Relaxed structures: CoNiInSb

In CoNiInSb, a fraction x of the In atoms was replaced by Sn. Every composition used one cell of 8 atoms with 2 of these sites, and the atoms and the lattice relaxed.

CoNiInSb (Pmma), spin-polarized, relaxed in r2SCAN (our DFT code):
{"group": "Pmma", "cell": {"a": 4.945, "b": 4.031, "c": 6.906}, "sites": [["Co", "2a", 0, 0, 0], ["In", "2f", 0.25, 0.5, 0.1652], ["Ni", "2d", 0, 0.5, 0.5], ["Sb", "2e", 0.25, 0, 0.6683]]}

CoNiInSb (Pmma), spin-polarized, relaxed in r2SCAN+rVV10 (our DFT code):
{"group": "Pmma", "cell": {"a": 4.927, "b": 4.009, "c": 6.878}, "sites": [["Co", "2a", 0, 0, 0], ["In", "2f", 0.25, 0.5, 0.1653], ["Ni", "2d", 0, 0.5, 0.5], ["Sb", "2e", 0.25, 0, 0.6685]]}

CoNiInSb (Pmma), spin-polarized, relaxed in HSE06 (our DFT code) (doubtful):
{"group": "Pmma", "cell": {"a": 4.994, "b": 4.066, "c": 6.935}, "sites": [["Co", "2a", 0, 0, 0], ["In", "2f", 0.25, 0.5, 0.1673], ["Ni", "2d", 0, 0.5, 0.5], ["Sb", "2e", 0.25, 0, 0.6559]]}

CoNiInSb (Pmma), spin-polarized, relaxed in vdW-DF-cx (SIESTA):
{"group": "Pmma", "cell": {"a": 5.002, "b": 3.983, "c": 6.874}, "sites": [["Co", "2a", 0, 0, 0], ["In", "2f", 0.25, 0.5, 0.1637], ["Ni", "2d", 0, 0.5, 0.5], ["Sb", "2e", 0.25, 0, 0.6723]]}

Co2Ni2InSnSb2 (Pmm2), relaxed in PBEsol (our DFT code):
{"group": "Pmm2", "cell": {"a": 3.88, "b": 5.106, "c": 6.698}, "sites": [["Co", "2g", 0, 0.2513, 0.9957], ["In", "1d", 0.5, 0.5, 0.1648], ["Ni", "2h", 0.5, 0.2468, 0.5038], ["Sb", "1a", 0, 0, 0.3225], ["Sb", "1b", 0, 0.5, 0.6709], ["Sn", "1c", 0.5, 0, 0.8428]]}

Co2Ni2InSnSb2 (Pmm2), relaxed in r2SCAN+rVV10 (our DFT code):
{"group": "Pmm2", "cell": {"a": 3.875, "b": 5.129, "c": 6.713}, "sites": [["Co", "2g", 0, 0.2513, 0.9955], ["In", "1d", 0.5, 0.5, 0.1652], ["Ni", "2h", 0.5, 0.2466, 0.5039], ["Sb", "1a", 0, 0, 0.3217], ["Sb", "1b", 0, 0.5, 0.6715], ["Sn", "1c", 0.5, 0, 0.8428]]}

Co2Ni2InSnSb2 (Pmm2), relaxed in HSE06 (our DFT code):
{"group": "Pmm2", "cell": {"a": 3.82, "b": 5.24, "c": 6.669}, "sites": [["Co", "2g", 0, 0.2482, 0.9951], ["In", "1d", 0.5, 0.5, 0.1632], ["Ni", "2h", 0.5, 0.2466, 0.5043], ["Sb", "1a", 0, 0, 0.3205], ["Sb", "1b", 0, 0.5, 0.6744], ["Sn", "1c", 0.5, 0, 0.8431]]}

Co2Ni2InSnSb2 (Pmm2), relaxed in HISS (our DFT code):
{"group": "Pmm2", "cell": {"a": 3.768, "b": 5.252, "c": 6.642}, "sites": [["Co", "2g", 0, 0.2477, 0.995], ["In", "1d", 0.5, 0.5, 0.1636], ["Ni", "2h", 0.5, 0.2465, 0.5043], ["Sb", "1a", 0, 0, 0.3197], ["Sb", "1b", 0, 0.5, 0.6753], ["Sn", "1c", 0.5, 0, 0.8427]]}

Co2Ni2InSnSb2 (Pmm2), relaxed in vdW-DF-cx (SIESTA):
{"group": "Pmm2", "cell": {"a": 3.916, "b": 5.127, "c": 6.775}, "sites": [["Co", "2g", 0, 0.2517, 0.9958], ["In", "1d", 0.5, 0.5, 0.1657], ["Ni", "2h", 0.5, 0.2468, 0.5038], ["Sb", "1a", 0, 0, 0.3225], ["Sb", "1b", 0, 0.5, 0.6704], ["Sn", "1c", 0.5, 0, 0.8423]]}

CoNiSnSb (Pmma), relaxed in PBEsol (our DFT code):
{"group": "Pmma", "cell": {"a": 5.094, "b": 3.869, "c": 6.71}, "sites": [["Co", "2a", 0, 0, 0], ["Ni", "2d", 0, 0.5, 0.5], ["Sb", "2e", 0.25, 0, 0.6742], ["Sn", "2f", 0.25, 0.5, 0.1612]]}

CoNiSnSb (Pmma), relaxed in HSE06 (our DFT code):
{"group": "Pmma", "cell": {"a": 5.194, "b": 3.829, "c": 6.673}, "sites": [["Co", "2a", 0, 0, 0], ["Ni", "2d", 0, 0.5, 0.5], ["Sb", "2e", 0.25, 0, 0.6763], ["Sn", "2f", 0.25, 0.5, 0.1585]]}
